Relaxed structures: MgCd2ZnO4

One point defect at a time was put into MgCd2ZnO4: Cd-on-Zn antisite; Cd vacancy (site 2 of 2); Mg-on-Cd antisite (site 2 of 2). The perfect cell has 32 atoms. Its lattice was held, and the atoms relaxed.

A neutral Cd-on-Zn antisite in MgCd2ZnO4 (R3m), 32-atom cell, relaxed in PBEsol (VASP):
{"group": "R3m", "cell": {"a": 6.742, "c": 34.014}, "sites": [["Cd", "3a", 0, 0, 0.2489], ["Cd", "3a", 0, 0, 0.7483], ["Cd", "3a", 0, 0, 0.9986], ["Cd", "9b", 0.0103, 0.5051, 0.2469], ["Cd", "9b", 0.1673, 0.3347, 0.0828], ["Mg", "3a", 0, 0, 0.5001], ["Mg", "9b", 0.1667, 0.3334, 0.8337], ["O", "3a", 0, 0, 0.1843], ["O", "3a", 0, 0, 0.4436], ["O", "3a", 0, 0, 0.6839], ["O", "3a", 0, 0, 0.9357], ["O", "9b", 0.001, 0.5005, 0.4432], ["O", "9b", 0.0013, 0.5006, 0.183], ["O", "9b", 0.1669, 0.3337, 0.2766], ["O", "9b", 0.178, 0.3561, 0.019], ["Zn", "9b", 0.1669, 0.3337, 0.3337]]}

A neutral Cd vacancy (site 2 of 2) in MgCd2ZnO4 (R3m), 32-atom cell, spin-polarized, relaxed in PBEsol (VASP):
{"group": "R3m", "cell": {"a": 6.742, "c": 34.014}, "sites": [["Cd", "3a", 0, 0, 0.7473], ["Cd", "9b", 0.0001, 0.5, 0.2487], ["Cd", "9b", 0.0002, 0.5001, 0.749], ["Mg", "3a", 0, 0, 0.5012], ["Mg", "9b", 0.0001, 0.5001, 0.501], ["O", "3a", 0, 0, 0.1772], ["O", "3a", 0, 0, 0.4436], ["O", "3a", 0, 0, 0.6832], ["O", "3a", 0, 0, 0.9433], ["O", "9b", 0.0038, 0.5019, 0.4428], ["O", "9b", 0.167, 0.334, 0.5177], ["O", "9b", 0.1671, 0.3341, 0.0176], ["O", "9b", 0.169, 0.3379, 0.2762], ["Zn", "3a", 0, 0, 0.0003], ["Zn", "9b", 0.0034, 0.5017, 0.9989]]}

A neutral Mg-on-Cd antisite (site 2 of 2) in MgCd2ZnO4 (R3m), 32-atom cell, relaxed in PBEsol (VASP):
{"group": "R3m", "cell": {"a": 6.742, "c": 34.014}, "sites": [["Cd", "3a", 0, 0, 0.7481], ["Cd", "9b", 0.0008, 0.5004, 0.7481], ["Cd", "9b", 0.0034, 0.5017, 0.2488], ["Mg", "3a", 0, 0, 0.2505], ["Mg", "3a", 0, 0, 0.5001], ["Mg", "9b", 0.1684, 0.3367, 0.8349], ["O", "3a", 0, 0, 0.1904], ["O", "3a", 0, 0, 0.4426], ["O", "3a", 0, 0, 0.6822], ["O", "3a", 0, 0, 0.9425], ["O", "9b", 0.0009, 0.5005, 0.1842], ["O", "9b", 0.024, 0.512, 0.9403], ["O", "9b", 0.1669, 0.3338, 0.0166], ["O", "9b", 0.1671, 0.3341, 0.777], ["Zn", "3a", 0, 0, 0.9996], ["Zn", "9b", 0.0026, 0.5013, 0.998]]}
